Relaxed structures: CdZnS2

In CdZnS2, every Zn atom was replaced by Mg, Cu or Hg. Each began in the structure of CdZnS2, and the atoms and the lattice relaxed within its symmetry.

CdZnS2 (P3m1), relaxed in PBE+D3(BJ) (CP2K):
{"group": "P3m1", "cell": {"a": 3.958, "c": 13.152}, "sites": [["Cd", "1b", "1/3", "2/3", 0.9938], ["Cd", "1c", "2/3", "1/3", 0.2631], ["S", "1a", 0, 0, 0.917], ["S", "1b", "1/3", "2/3", 0.1851], ["S", "1b", "1/3", "2/3", 0.6865], ["S", "1c", "2/3", "1/3", 0.4554], ["Zn", "1a", 0, 0, 0.7399], ["Zn", "1b", "1/3", "2/3", 0.5091]]}

CdMgS2 (P3m1), relaxed in PBEsol (VASP):
{"group": "P3m1", "cell": {"a": 4.07, "c": 13.217}, "sites": [["Cd", "1b", "1/3", "2/3", 0.9968], ["Cd", "1c", "2/3", "1/3", 0.2552], ["Mg", "1a", 0, 0, 0.7447], ["Mg", "1b", "1/3", "2/3", 0.5018], ["S", "1a", 0, 0, 0.9299], ["S", "1b", "1/3", "2/3", 0.1879], ["S", "1b", "1/3", "2/3", 0.6873], ["S", "1c", "2/3", "1/3", 0.4464]]}

CdCuS2 (P3m1), relaxed in PBEsol (VASP):
{"group": "P3m1", "cell": {"a": 3.842, "c": 12.816}, "sites": [["Cd", "1b", "1/3", "2/3", 0.9926], ["Cd", "1c", "2/3", "1/3", 0.2735], ["Cu", "1a", 0, 0, 0.7312], ["Cu", "1b", "1/3", "2/3", 0.509], ["S", "1a", 0, 0, 0.9058], ["S", "1b", "1/3", "2/3", 0.1858], ["S", "1b", "1/3", "2/3", 0.6846], ["S", "1c", "2/3", "1/3", 0.4674]]}

CdCuS2 (P3m1), relaxed in PBE+D3(BJ) (CP2K):
{"group": "P3m1", "cell": {"a": 3.866, "c": 12.913}, "sites": [["Cd", "1b", "1/3", "2/3", 0.9928], ["Cd", "1c", "2/3", "1/3", 0.2732], ["Cu", "1a", 0, 0, 0.7314], ["Cu", "1b", "1/3", "2/3", 0.509], ["S", "1a", 0, 0, 0.9063], ["S", "1b", "1/3", "2/3", 0.1857], ["S", "1b", "1/3", "2/3", 0.6847], ["S", "1c", "2/3", "1/3", 0.4669]]}

CdHgS2 (P3m1), relaxed in PBE+D3(BJ) (CP2K):
{"group": "P3m1", "cell": {"a": 4.177, "c": 13.63}, "sites": [["Cd", "1b", "1/3", "2/3", 0.0005], ["Cd", "1c", "2/3", "1/3", 0.248], ["Hg", "1a", 0, 0, 0.7518], ["Hg", "1b", "1/3", "2/3", 0.499], ["S", "1a", 0, 0, 0.9407], ["S", "1b", "1/3", "2/3", 0.1875], ["S", "1b", "1/3", "2/3", 0.6873], ["S", "1c", "2/3", "1/3", 0.4351]]}
